Cubic AlGa3Bi4 from first principles

This crystal was built from GaSb (F-43m) by replacing 25% of the Ga by Al in an ordered pattern, then replacing Sb by Bi.

Structure relaxed by PBEsol in the program VASP. Relaxed separately: the machine-learned potential PET-OMAD-S.

Computing times, on virtual CPUs of a shared server
Method | k-points | One run
PBEsol (VASP) | 6×6×6 | not given
r2SCAN (GPAW) | 6×6×6 | 4 min on 8 CPUs
PET-OMAD-S | n/a | under 1 s on 1 CPU
One run is the wall time to compute the 8-atom cell from scratch, at fixed geometry with those k-points, plus any analysis of its bands, orbitals and charges, which differs between methods.

The density of states is a broadened average over interpolated bands, and can be 20% or more from the value at the Fermi level itself. The orbitals' densities at the program's own Fermi level add up to more than the PBEsol density of states. Two such values in three are over 10% too low, and some by half.

The crystal is cubic (P-43m). Its primitive cell in POSCAR format:
AlGa3Bi4
1.0
0 0 -6.3374
-6.3374 0 0
0 6.3374 0
Al Ga Bi
1 3 4
Direct
0 0 0
0 0.5 0.5
0.5 0 0.5
0.5 0.5 0
0.2505 0.2505 0.2505
0.2505 0.7495 0.7495
0.7495 0.2505 0.7495
0.7495 0.7495 0.2505

Property | PBEsol | PET-OMAD-S
Formation energy (eV/atom) | 0.069 | 0.073
Volume per atom (Å³) | 31.82 | 31.79
Bulk modulus (GPa) | 42 | 40
Density of states at E_F (states/eV per atom) | 0.07 | n/a
Shear modulus (GPa) | 21 | 17
Highest phonon at Γ (cm⁻¹) | 275 | 270

It has no band gap in PBEsol.

At 0 K, PBEsol finds no imaginary vibration at the zone centre. In PBEsol it is unstable against its elements.